Relaxed structures: In4Al3P4As3

One point defect at a time was put into In4Al3P4As3: As vacancy (next to 3 Al and 1 In); In vacancy (site 1 of 4). The perfect cell has 28 atoms. Its lattice was held, and the atoms relaxed.

In4Al3P4As3 (P1), relaxed in r2SCAN (VASP):
28
Lattice="6.7762 2.0471 0.0005 0 8.1883 0 -1.2311 -4.0941 12.2807" pbc="T T T"
P 4.446 2.047 0.307
P 4.446 6.141 0.307
In 3.75 4.094 1.638
In 3.75 8.188 1.638
As 1.18 0 2.065
As 1.18 4.094 2.065
In 0.634 2.047 3.591
In 0.634 6.141 3.591
As 4.841 4.094 4.015
As 4.841 8.188 4.015
In 4.227 2.047 5.487
In 4.227 6.141 5.487
P 1.703 2.047 5.916
P 1.703 6.141 5.916
Al 1.177 0 7.08
Al 1.177 4.094 7.08
P 5.621 2.047 7.648
P 5.621 6.141 7.648
Al 4.956 0 8.755
Al 4.956 4.094 8.755
P 2.577 0 9.006
P 2.577 4.094 9.006
In 1.924 -2.047 10.388
In 1.924 2.047 10.388
As -0.67 -2.047 10.939
As -0.67 2.047 10.939
Al 5.531 2.047 12.205
Al 5.531 6.141 12.205

In4Al3P4As3 (P1), relaxed in vdW-DF2 (VASP):
28
Lattice="6.9803 2.1075 -0.0063 0 8.4301 0 -1.2806 -4.215 12.6906" pbc="T T T"
P 4.603 2.107 0.296
P 4.603 6.322 0.296
In 3.863 4.214 1.67
In 3.863 8.429 1.67
As 1.205 0.001 2.117
As 1.205 4.216 2.117
In 0.653 2.108 3.726
In 0.653 6.323 3.726
As 4.973 4.215 4.147
As 4.973 8.43 4.147
In 4.339 2.107 5.683
In 4.339 6.323 5.683
P 1.733 2.107 6.15
P 1.733 6.323 6.15
Al 1.2 0 7.334
Al 1.2 4.215 7.334
P 5.797 2.107 7.917
P 5.797 6.322 7.917
Al 5.096 0 9.032
Al 5.096 4.215 9.032
P 2.661 0 9.28
P 2.661 4.215 9.28
In 1.982 -2.107 10.719
In 1.982 2.108 10.719
As -0.715 -2.107 11.294
As -0.715 2.108 11.294
Al 5.677 2.108 12.593
Al 5.677 6.323 12.593

A neutral As vacancy (next to 3 Al and 1 In) in In4Al3P4As3 (P1), 28-atom cell, spin-polarized, relaxed in r2SCAN (VASP):
27
Lattice="6.7762 2.0471 0.0005 0 8.1883 0 -1.2311 -4.0941 12.2807" pbc="T T T"
P 4.379 2.052 0.166
P 4.566 6.098 0.272
In 3.848 4.053 1.625
In 3.811 8.192 1.566
As 1.201 -0.002 2.005
As 1.269 4.093 2.067
In 0.691 2.033 3.586
In 0.662 6.154 3.587
As 4.895 4.084 4.035
As 4.856 8.184 3.987
In 4.254 2.03 5.498
In 4.231 6.144 5.476
P 1.729 2.043 5.939
P 1.713 6.149 5.94
Al 1.226 0.003 7.139
Al 1.228 4.097 7.124
P 5.632 2.056 7.71
P 5.647 6.129 7.661
Al 4.862 -0.026 8.596
Al 4.877 4.126 8.804
P 2.56 -0.083 9.113
P 2.513 4.224 9.102
In 2.019 2.075 10.345
In 1.227 -2.008 10.533
As -0.592 2.053 10.898
Al -1.114 0.046 12.197
Al 5.488 6.074 12.172

A neutral As vacancy (next to 3 Al and 1 In) in In4Al3P4As3 (P1), 28-atom cell, spin-polarized, relaxed in PBEsol (GPAW):
27
Lattice="6.7606 2.0443 0.0029 0.0001 8.1769 0.0001 -1.224 -4.0884 12.2268" pbc="T T T"
P 4.377 2.064 0.161
P 4.585 6.068 0.253
In 3.841 8.169 1.533
In 3.853 4.052 1.633
As 1.225 0.014 1.965
As 1.277 4.08 2.055
In 0.662 6.157 3.537
In 0.711 2.025 3.571
As 4.903 4.07 4.034
As 4.85 8.174 3.96
In 4.243 2.014 5.488
In 4.221 6.14 5.45
P 1.727 2.037 5.921
P 1.705 6.145 5.889
Al 1.198 -0.005 7.109
Al 1.215 4.1 7.092
P 5.619 6.116 7.626
P 5.589 2.036 7.704
Al 4.836 -0.052 8.631
Al 4.849 4.123 8.778
P 2.509 -0.099 9.103
P 2.471 4.256 9.097
In 2.008 2.08 10.3
In 1.218 -1.974 10.548
As -0.583 2.05 10.859
Al -1.054 -0.034 12.089
Al 5.505 6.142 12.054

A neutral As vacancy (next to 3 Al and 1 In) in In4Al3P4As3 (P1), 28-atom cell, spin-polarized, relaxed in vdW-DF2 (VASP):
27
Lattice="6.9803 2.1075 -0.0063 0 8.4301 0 -1.2806 -4.215 12.6906" pbc="T T T"
P 4.582 2.128 0.154
P 4.701 6.29 0.266
In 3.944 8.459 1.602
In 3.978 4.17 1.652
As 1.257 0.003 2.1
As 1.307 4.221 2.125
In 0.695 2.109 3.727
In 0.704 6.331 3.751
As 5.005 8.429 4.121
As 5.018 4.215 4.164
In 4.347 2.099 5.671
In 4.342 6.331 5.663
P 1.744 2.106 6.168
P 1.754 6.328 6.192
Al 1.242 0 7.382
Al 1.264 4.217 7.382
P 5.828 6.321 7.93
P 5.805 2.118 7.957
Al 4.914 -0.013 8.722
Al 5.019 4.25 9.077
P 2.625 -0.105 9.366
P 2.623 4.328 9.359
In 2.115 2.124 10.646
In 1.209 -2.124 10.9
As -0.615 2.114 11.246
Al -1.211 0.114 12.648
Al 5.651 6.167 12.656

A neutral In vacancy (site 1 of 4) in In4Al3P4As3 (P1), 28-atom cell, relaxed in r2SCAN (VASP):
27
Lattice="6.7762 2.0471 0.0005 0 8.1883 0 -1.2311 -4.0941 12.2807" pbc="T T T"
P 4.404 6.292 0.416
P 4.498 1.885 0.498
In 3.804 4.101 1.578
As 1.508 -0.021 2.086
As 1.2 4.096 2.063
In 0.485 6.2 3.528
In 0.657 1.99 3.588
As 4.572 8.221 3.614
As 4.846 4.085 4.005
In 4.228 1.943 5.438
In 4.198 6.254 5.384
P 1.707 2.045 5.943
P 1.642 6.148 5.871
Al 1.173 -0.012 7.109
Al 1.167 4.111 7.087
P 5.604 2.034 7.637
P 5.588 6.158 7.595
Al 4.93 4.105 8.733
Al 4.955 -0.009 8.777
P 2.559 4.108 9.033
P 2.578 -0.02 9.062
In 2.017 -2.064 10.539
In 1.968 2.054 10.467
As -0.656 2.047 10.923
As -0.643 -2.053 10.973
Al 5.466 2.061 12.222
Al -1.188 4.077 12.272

A neutral In vacancy (site 1 of 4) in In4Al3P4As3 (P1), 28-atom cell, relaxed in PBEsol (GPAW):
27
Lattice="6.7606 2.0443 0.0029 0.0001 8.1769 0.0001 -1.224 -4.0884 12.2268" pbc="T T T"
Al 0.036 8.148 0.044
P 4.363 6.347 0.487
P 4.461 1.803 0.592
In 3.811 4.095 1.549
As 1.635 -0.019 2.069
As 1.211 4.092 2.07
As 4.539 8.233 3.435
In 0.493 6.232 3.491
In 0.673 1.959 3.567
As 4.849 4.082 3.97
In 4.193 6.284 5.296
In 4.229 1.917 5.368
P 1.65 6.152 5.823
P 1.724 2.034 5.916
Al 1.167 4.111 7.046
Al 1.174 -0.015 7.096
P 5.558 6.159 7.52
P 5.575 2.023 7.582
Al 4.935 -0.014 8.743
Al 4.908 4.106 8.677
P 2.538 4.101 9.018
P 2.559 -0.033 9.079
In 1.97 2.055 10.461
In 2.006 -2.081 10.553
As -0.653 -2.061 10.948
As -0.656 2.046 10.878
Al 5.437 2.061 12.19

A neutral In vacancy (site 1 of 4) in In4Al3P4As3 (P1), 28-atom cell, relaxed in vdW-DF2 (VASP):
27
Lattice="6.9803 2.1075 -0.0063 0 8.4301 0 -1.2806 -4.215 12.6906" pbc="T T T"
P 4.557 6.504 0.416
P 4.643 1.915 0.495
In 3.931 4.223 1.589
As 1.54 -0.021 2.121
As 1.234 4.221 2.109
In 0.671 2.048 3.725
In 0.51 6.384 3.679
As 4.696 8.462 3.714
As 4.967 4.202 4.131
In 4.34 1.987 5.636
In 4.324 6.447 5.582
P 1.681 6.329 6.119
P 1.734 2.105 6.176
Al 1.194 4.23 7.344
Al 1.194 -0.011 7.368
P 5.781 2.094 7.911
P 5.772 6.338 7.876
Al 5.072 4.225 9.009
Al 5.093 -0.009 9.052
P 2.663 -0.018 9.337
P 2.649 4.227 9.305
In 2.031 2.117 10.803
In 2.067 -2.127 10.868
As -0.7 -2.11 11.329
As -0.695 2.107 11.278
Al 5.607 2.129 12.612
Al -1.263 4.195 12.654
